Relaxed structures: TiGaSb

In TiGaSb, every Ga atom was replaced by Al, Zn or In. Each began in the structure of TiGaSb, and the atoms and the lattice relaxed within its symmetry.

TiGaSb (P4/nmm), relaxed in PBEsol (our DFT code):
{"group": "P4/nmm", "origin": 2, "cell": {"a": 3.742, "c": 8.003}, "sites": [["Ga", "2a", 0.25, 0.75, 0], ["Sb", "2c", 0.25, 0.25, 0.3646], ["Ti", "2c", 0.25, 0.25, 0.7366]]}

TiGaSb (P4/nmm), relaxed in LDA (VASP):
{"group": "P4/nmm", "origin": 2, "cell": {"a": 3.71, "c": 7.932}, "sites": [["Ga", "2a", 0.25, 0.75, 0], ["Sb", "2c", 0.25, 0.25, 0.3642], ["Ti", "2c", 0.25, 0.25, 0.7372]]}

TiGaSb (P4/nmm), relaxed in OFR2 (VASP):
{"group": "P4/nmm", "origin": 2, "cell": {"a": 3.747, "c": 8.058}, "sites": [["Ga", "2a", 0.25, 0.75, 0], ["Sb", "2c", 0.25, 0.25, 0.3637], ["Ti", "2c", 0.25, 0.25, 0.7369]]}

TiGaSb (P4/nmm), relaxed in r2SCAN+SOC (our DFT code):
{"group": "P4/nmm", "origin": 2, "cell": {"a": 3.773, "c": 8.107}, "sites": [["Ga", "2a", 0.25, 0.75, 0], ["Sb", "2c", 0.25, 0.25, 0.3618], ["Ti", "2c", 0.25, 0.25, 0.7365]]}

TiGaSb (P4/nmm), relaxed in HSE06 (our DFT code):
{"group": "P4/nmm", "origin": 2, "cell": {"a": 3.751, "c": 8.121}, "sites": [["Ga", "2a", 0.25, 0.75, 0], ["Sb", "2c", 0.25, 0.25, 0.3635], ["Ti", "2c", 0.25, 0.25, 0.7357]]}

TiAlSb (P4/nmm), relaxed in PBEsol (our DFT code):
{"group": "P4/nmm", "origin": 2, "cell": {"a": 3.807, "c": 7.846}, "sites": [["Al", "2a", 0.25, 0.75, 0], ["Sb", "2c", 0.25, 0.25, 0.3534], ["Ti", "2c", 0.25, 0.25, 0.7298]]}

TiAlSb (P4/nmm), relaxed in LDA (VASP):
{"group": "P4/nmm", "origin": 2, "cell": {"a": 3.781, "c": 7.784}, "sites": [["Al", "2a", 0.25, 0.75, 0], ["Sb", "2c", 0.25, 0.25, 0.353], ["Ti", "2c", 0.25, 0.25, 0.7297]]}

TiAlSb (P4/nmm), relaxed in r2SCAN+SOC (our DFT code):
{"group": "P4/nmm", "origin": 2, "cell": {"a": 3.838, "c": 7.927}, "sites": [["Al", "2a", 0.25, 0.75, 0], ["Sb", "2c", 0.25, 0.25, 0.3486], ["Ti", "2c", 0.25, 0.25, 0.7303]]}

TiAlSb (P4/nmm), relaxed in HSE06 (our DFT code):
{"group": "P4/nmm", "origin": 2, "cell": {"a": 3.815, "c": 7.924}, "sites": [["Al", "2a", 0.25, 0.75, 0], ["Sb", "2c", 0.25, 0.25, 0.3495], ["Ti", "2c", 0.25, 0.25, 0.7302]]}

TiZnSb (P4/nmm), relaxed in PBEsol (our DFT code):
{"group": "P4/nmm", "origin": 2, "cell": {"a": 3.771, "c": 7.875}, "sites": [["Sb", "2c", 0.25, 0.25, 0.356], ["Ti", "2c", 0.25, 0.25, 0.7258], ["Zn", "2a", 0.25, 0.75, 0]]}

TiZnSb (P4/nmm), relaxed in LDA (VASP):
{"group": "P4/nmm", "origin": 2, "cell": {"a": 3.742, "c": 7.757}, "sites": [["Sb", "2c", 0.25, 0.25, 0.3555], ["Ti", "2c", 0.25, 0.25, 0.7288], ["Zn", "2a", 0.25, 0.75, 0]]}

TiZnSb (P4/nmm), relaxed in r2SCAN+SOC (our DFT code):
{"group": "P4/nmm", "origin": 2, "cell": {"a": 3.812, "c": 7.974}, "sites": [["Sb", "2c", 0.25, 0.25, 0.3507], ["Ti", "2c", 0.25, 0.25, 0.7196], ["Zn", "2a", 0.25, 0.75, 0]]}

TiZnSb (P4/nmm), relaxed in HSE06 (our DFT code):
{"group": "P4/nmm", "origin": 2, "cell": {"a": 3.802, "c": 8.012}, "sites": [["Sb", "2c", 0.25, 0.25, 0.3523], ["Ti", "2c", 0.25, 0.25, 0.7154], ["Zn", "2a", 0.25, 0.75, 0]]}

TiInSb (P4/nmm), relaxed in PBEsol (our DFT code):
{"group": "P4/nmm", "origin": 2, "cell": {"a": 3.937, "c": 8.179}, "sites": [["In", "2a", 0.25, 0.75, 0], ["Sb", "2c", 0.25, 0.25, 0.3641], ["Ti", "2c", 0.25, 0.25, 0.7194]]}

TiInSb (P4/nmm), relaxed in LDA (VASP):
{"group": "P4/nmm", "origin": 2, "cell": {"a": 3.901, "c": 8.115}, "sites": [["In", "2a", 0.25, 0.75, 0], ["Sb", "2c", 0.25, 0.25, 0.3642], ["Ti", "2c", 0.25, 0.25, 0.72]]}

TiInSb (P4/nmm), relaxed in OFR2 (VASP):
{"group": "P4/nmm", "origin": 2, "cell": {"a": 3.947, "c": 8.227}, "sites": [["In", "2a", 0.25, 0.75, 0], ["Sb", "2c", 0.25, 0.25, 0.3635], ["Ti", "2c", 0.25, 0.25, 0.7189]]}

TiInSb (P4/nmm), relaxed in r2SCAN+SOC (our DFT code):
{"group": "P4/nmm", "origin": 2, "cell": {"a": 3.975, "c": 8.276}, "sites": [["In", "2a", 0.25, 0.75, 0], ["Sb", "2c", 0.25, 0.25, 0.3621], ["Ti", "2c", 0.25, 0.25, 0.7182]]}

TiInSb (P4/nmm), relaxed in HSE06 (our DFT code):
{"group": "P4/nmm", "origin": 2, "cell": {"a": 3.951, "c": 8.274}, "sites": [["In", "2a", 0.25, 0.75, 0], ["Sb", "2c", 0.25, 0.25, 0.3628], ["Ti", "2c", 0.25, 0.25, 0.7183]]}

TiAlSb (P4/nmm), held on the lattice of TiGaSb, relaxed in r2SCAN (our DFT code):
{"group": "P4/nmm", "origin": 2, "cell": {"a": 3.772, "c": 8.111}, "sites": [["Al", "2a", 0.25, 0.75, 0], ["Sb", "2c", 0.25, 0.25, 0.3528], ["Ti", "2c", 0.25, 0.25, 0.7338]]}

TiAlSb (P4/nmm), held on the lattice of TiGaSb, relaxed in PBEsol (our DFT code):
{"group": "P4/nmm", "origin": 2, "cell": {"a": 3.741, "c": 8.004}, "sites": [["Al", "2a", 0.25, 0.75, 0], ["Sb", "2c", 0.25, 0.25, 0.3569], ["Ti", "2c", 0.25, 0.25, 0.7326]]}

TiAlSb (P4/nmm), held on the lattice of TiGaSb, relaxed in LDA (VASP):
{"group": "P4/nmm", "origin": 2, "cell": {"a": 3.71, "c": 7.933}, "sites": [["Al", "2a", 0.25, 0.75, 0], ["Sb", "2c", 0.25, 0.25, 0.3567], ["Ti", "2c", 0.25, 0.25, 0.7325]]}

TiAlSb (P4/nmm), held on the lattice of TiGaSb, relaxed in r2SCAN+SOC (our DFT code):
{"group": "P4/nmm", "origin": 2, "cell": {"a": 3.773, "c": 8.108}, "sites": [["Al", "2a", 0.25, 0.75, 0], ["Sb", "2c", 0.25, 0.25, 0.3519], ["Ti", "2c", 0.25, 0.25, 0.7338]]}

TiAlSb (P4/nmm), held on the lattice of TiGaSb, relaxed in HSE06 (our DFT code):
{"group": "P4/nmm", "origin": 2, "cell": {"a": 3.751, "c": 8.121}, "sites": [["Al", "2a", 0.25, 0.75, 0], ["Sb", "2c", 0.25, 0.25, 0.3533], ["Ti", "2c", 0.25, 0.25, 0.7338]]}
